Relaxed structures: CaCoAsO4F

One point defect at a time was put into CaCoAsO4F: Ca vacancy; Ca-on-Co antisite. The perfect cell has 32 atoms. Its lattice was held, and the atoms relaxed.

CaCoAsO4F (C2/c), spin-polarized, relaxed in r2SCAN:
{"group": "C2/c", "cell": {"a": 6.713, "b": 9.031, "c": 7.141, "beta": 114.56}, "sites": [["As", "4e", 0, 0.3194, 0.75], ["Ca", "4e", 0, 0.3359, 0.25], ["Co", "4a", 0, 0, 0], ["F", "4e", 0, 0.0908, 0.25], ["O", "8f", 0.115, 0.2158, 0.6228], ["O", "8f", 0.1786, 0.4375, 0.9248]]}

CaCoAsO4F (C2/c), spin-polarized, relaxed in PBEsol:
{"group": "C2/c", "cell": {"a": 6.693, "b": 8.981, "c": 7.161, "beta": 114.92}, "sites": [["As", "4e", 0, 0.3188, 0.75], ["Ca", "4e", 0, 0.3351, 0.25], ["Co", "4a", 0, 0, 0], ["F", "4e", 0, 0.0897, 0.25], ["O", "8f", 0.1147, 0.2145, 0.6205], ["O", "8f", 0.1812, 0.4396, 0.925]]}

CaCoAsO4F (C2/c), spin-polarized, relaxed in r2SCAN+rVV10:
{"group": "C2/c", "cell": {"a": 6.68, "b": 9.017, "c": 7.078, "beta": 114.54}, "sites": [["As", "4e", 0, 0.3188, 0.75], ["Ca", "4e", 0, 0.3371, 0.25], ["Co", "4a", 0, 0, 0], ["F", "4e", 0, 0.092, 0.25], ["O", "8f", 0.1163, 0.2153, 0.6225], ["O", "8f", 0.1784, 0.4366, 0.9281]]}

A neutral Ca vacancy in CaCoAsO4F (C2/c), 32-atom cell, spin-polarized, relaxed in r2SCAN:
31
Lattice="6.713 0 -0.0283 -0.4161 -4.5153 -6.4934 -0.4161 4.5153 -6.4934" pbc="T T T"
F 5.21 -0.748 -11.43
O 2.603 -0.525 -10.367
Co 4.475 -0.055 -9.727
O -0.454 0.654 -9.296
O 4.684 -1.984 -9.159
O 1.434 2.566 -8.982
As 3.676 -2.877 -8.139
F 3.675 0.724 -8.14
As 0.32 1.592 -8.125
Ca 3.675 2.991 -8.138
O 5.918 2.565 -7.297
O 4.468 -3.999 -7.12
O 2.667 -1.983 -7.121
O 1.096 0.654 -6.955
Co 2.877 -0.056 -6.552
Co -0.394 -4.442 -6.517
O 1.511 3.979 -6.001
O 4.748 -0.525 -5.912
O 3.386 1.96 -5.795
O -0.082 -2.656 -5.577
As 5.516 -1.63 -4.864
Ca 5.618 1.52 -4.935
As 2.252 2.886 -4.921
Ca 2.148 -2.996 -4.847
F 2.142 -0.749 -4.85
O 1.137 1.86 -4.18
O 4.382 -2.555 -3.989
O 6.258 -0.536 -3.786
Co 1.449 0.074 -3.24
O 3.298 0.517 -2.665
F 0.733 0.699 -1.632

A neutral Ca vacancy in CaCoAsO4F (C2/c), 32-atom cell, spin-polarized, relaxed in PBEsol:
31
Lattice="6.6924 0 -0.0584 -0.3857 -4.4907 -6.4913 -0.3857 4.4907 -6.4913" pbc="T T T"
F 5.247 -0.747 -11.453
O 2.639 -0.506 -10.368
Co 4.509 -0.053 -9.752
O -0.415 0.642 -9.309
O 4.715 -1.962 -9.191
O 1.48 2.562 -8.995
As 3.701 -2.851 -8.155
F 3.701 0.708 -8.155
Ca 3.701 2.962 -8.156
As 0.355 1.594 -8.126
O 5.922 2.562 -7.316
O 4.49 -3.993 -7.131
O 2.686 -1.963 -7.119
O 1.125 0.641 -6.944
Co 2.893 -0.053 -6.558
Co -0.366 -4.416 -6.517
O 1.526 3.97 -6.022
O 4.763 -0.506 -5.942
O 3.412 1.942 -5.818
O -0.048 -2.652 -5.583
Ca 5.622 1.512 -4.957
Ca 2.165 -2.978 -4.863
As 5.521 -1.626 -4.885
F 2.154 -0.746 -4.858
As 2.266 2.865 -4.934
O 1.143 1.838 -4.178
O 4.375 -2.548 -4.002
O 6.261 -0.521 -3.797
Co 1.461 0.075 -3.243
O 3.297 0.498 -2.688
F 0.74 0.692 -1.635

A neutral Ca-on-Co antisite in CaCoAsO4F (C2/c), 32-atom cell, spin-polarized, relaxed in r2SCAN:
{"group": "P-1", "cell": {"a": 6.713, "b": 7.92, "c": 7.92, "alpha": 69.52, "beta": 87.19, "gamma": 87.19}, "sites": [["As", "2i", 0.109, 0.6898, 0.0617], ["As", "2i", 0.3827, 0.8074, 0.4505], ["Ca", "1d", 0.5, 0, 0], ["Ca", "2i", 0.0938, 0.0478, 0.7227], ["Ca", "2i", 0.3992, 0.4534, 0.7673], ["Co", "1g", 0, 0.5, 0.5], ["Co", "2i", 0.2486, 0.2582, 0.2502], ["F", "2i", 0.1098, 0.2812, 0.4661], ["F", "2i", 0.3718, 0.2382, 0.0281], ["O", "2i", 0.0262, 0.7322, 0.8518], ["O", "2i", 0.0691, 0.3614, 0.7699], ["O", "2i", 0.1852, 0.8948, 0.0501], ["O", "2i", 0.2075, 0.9761, 0.4089], ["O", "2i", 0.2938, 0.6066, 0.4579], ["O", "2i", 0.2948, 0.532, 0.1017], ["O", "2i", 0.4284, 0.1528, 0.706], ["O", "2i", 0.4674, 0.7622, 0.66]]}

A neutral Ca-on-Co antisite in CaCoAsO4F (C2/c), 32-atom cell, spin-polarized, relaxed in PBEsol:
{"group": "P-1", "cell": {"a": 6.693, "b": 7.903, "c": 7.903, "alpha": 69.26, "beta": 87.61, "gamma": 87.61}, "sites": [["As", "2i", 0.1061, 0.6888, 0.064], ["As", "2i", 0.385, 0.8091, 0.4502], ["Ca", "1d", 0.5, 0, 0], ["Ca", "2i", 0.0879, 0.0512, 0.7237], ["Ca", "2i", 0.406, 0.4495, 0.762], ["Co", "1g", 0, 0.5, 0.5], ["Co", "2i", 0.2484, 0.2589, 0.2493], ["F", "2i", 0.1054, 0.2822, 0.4635], ["F", "2i", 0.3738, 0.2393, 0.0263], ["O", "2i", 0.0211, 0.7378, 0.8504], ["O", "2i", 0.0732, 0.3646, 0.7659], ["O", "2i", 0.1841, 0.8952, 0.0545], ["O", "2i", 0.209, 0.979, 0.4102], ["O", "2i", 0.2928, 0.5298, 0.1021], ["O", "2i", 0.2958, 0.6067, 0.4536], ["O", "2i", 0.4239, 0.1496, 0.7067], ["O", "2i", 0.4714, 0.7572, 0.6631]]}

A neutral Ca-on-Co antisite in CaCoAsO4F (C2/c), 32-atom cell, spin-polarized, relaxed in r2SCAN+rVV10:
{"group": "P-1", "cell": {"a": 6.68, "b": 7.87, "c": 7.87, "alpha": 69.89, "beta": 87.09, "gamma": 87.09}, "sites": [["As", "2i", 0.1101, 0.6893, 0.0611], ["As", "2i", 0.3822, 0.8072, 0.4509], ["Ca", "1d", 0.5, 0, 0], ["Ca", "2i", 0.0951, 0.0462, 0.7224], ["Ca", "2i", 0.3967, 0.4554, 0.7687], ["Co", "1g", 0, 0.5, 0.5], ["Co", "2i", 0.2486, 0.258, 0.2506], ["F", "2i", 0.1097, 0.2801, 0.4671], ["F", "2i", 0.3685, 0.238, 0.027], ["O", "2i", 0.0282, 0.7301, 0.85], ["O", "2i", 0.0684, 0.3623, 0.7698], ["O", "2i", 0.1848, 0.8955, 0.0509], ["O", "2i", 0.206, 0.9764, 0.4104], ["O", "2i", 0.2944, 0.6051, 0.4577], ["O", "2i", 0.2976, 0.5317, 0.0991], ["O", "2i", 0.4277, 0.1531, 0.7059], ["O", "2i", 0.4659, 0.7644, 0.6615]]}
